Relaxed structures: ZnGeAs2

In ZnGeAs2 at 2 GPa, every Zn atom was replaced by Mg, Cd or Sn. Each began in the structure of ZnGeAs2, and the atoms and the lattice relaxed at 2 GPa within its symmetry.

ZnGeAs2 (I-42d), at 2 GPa, relaxed in HISS+SOC (our DFT code):
{"group": "I-42d", "cell": {"a": 5.612, "c": 11.048}, "sites": [["As", "8d", 0.246, 0.75, 0.625], ["Ge", "4b", 0, 0, 0.5], ["Zn", "4a", 0, 0, 0]]}

ZnGeAs2 (I-42d), at 2 GPa, relaxed in rev-vdW-DF2 (CP2K):
{"group": "I-42d", "cell": {"a": 5.701, "c": 11.285}, "sites": [["As", "8d", 0.2483, 0.75, 0.125], ["Ge", "4b", 0, 0, 0.5], ["Zn", "4a", 0, 0, 0]]}

MgGeAs2 (I-42d), at 2 GPa, relaxed in r2SCAN (our DFT code):
{"group": "I-42d", "cell": {"a": 5.91, "c": 10.948}, "sites": [["As", "8d", 0.2256, 0.75, 0.625], ["Ge", "4b", 0, 0, 0.5], ["Mg", "4a", 0, 0, 0]]}

MgGeAs2 (I-42d), at 2 GPa, relaxed in HISS+SOC (our DFT code):
{"group": "I-42d", "cell": {"a": 5.891, "c": 10.895}, "sites": [["As", "8d", 0.2234, 0.75, 0.625], ["Ge", "4b", 0, 0, 0.5], ["Mg", "4a", 0, 0, 0]]}

CdGeAs2 (I-42d), at 2 GPa, relaxed in LDA (our DFT code):
{"group": "I-42d", "cell": {"a": 5.823, "c": 11.102}, "sites": [["As", "8d", 0.2262, 0.75, 0.625], ["Cd", "4a", 0, 0, 0], ["Ge", "4b", 0, 0, 0.5]]}

CdGeAs2 (I-42d), at 2 GPa, relaxed in HISS+SOC (our DFT code):
{"group": "I-42d", "cell": {"a": 5.89, "c": 11.127}, "sites": [["As", "8d", 0.2205, 0.75, 0.625], ["Cd", "4a", 0, 0, 0], ["Ge", "4b", 0, 0, 0.5]]}

CdGeAs2 (I-42d), at 2 GPa, relaxed in rev-vdW-DF2 (CP2K):
{"group": "I-42d", "cell": {"a": 6.001, "c": 11.355}, "sites": [["As", "8d", 0.2247, 0.75, 0.625], ["Cd", "4a", 0, 0, 0], ["Ge", "4b", 0, 0, 0.5]]}
